Relaxed structures: BaYF5

In BaYF5, every Y atom was replaced by Sc or Lu. Each began in the structure of BaYF5, and the atoms and the lattice relaxed within its symmetry.

BaScF5 (P4/mmm), unstable to distortion according to a learned potential, relaxed in PBEsol:
{"group": "P4/mmm", "cell": {"a": 3.67, "c": 6.596}, "sites": [["Ba", "1a", 0, 0, 0], ["F", "1c", 0.5, 0.5, 0], ["F", "4i", 0, 0.5, 0.3227], ["Sc", "1d", 0.5, 0.5, 0.5]]}

BaLuF5 (P4/mmm), relaxed in PBEsol:
{"group": "P4/mmm", "cell": {"a": 3.79, "c": 6.598}, "sites": [["Ba", "1a", 0, 0, 0], ["F", "1c", 0.5, 0.5, 0], ["F", "4i", 0, 0.5, 0.3152], ["Lu", "1d", 0.5, 0.5, 0.5]]}

BaScF5 (P4/mmm), held on the lattice of BaYF5, relaxed in r2SCAN:
{"group": "P4/mmm", "cell": {"a": 3.859, "c": 6.627}, "sites": [["Ba", "1a", 0, 0, 0], ["F", "1c", 0.5, 0.5, 0], ["F", "4i", 0, 0.5, 0.3237], ["Sc", "1d", 0.5, 0.5, 0.5]]}

BaScF5 (P4/mmm), held on the lattice of BaYF5, relaxed in PBEsol:
{"group": "P4/mmm", "cell": {"a": 3.833, "c": 6.59}, "sites": [["Ba", "1a", 0, 0, 0], ["F", "1c", 0.5, 0.5, 0], ["F", "4i", 0, 0.5, 0.3231], ["Sc", "1d", 0.5, 0.5, 0.5]]}
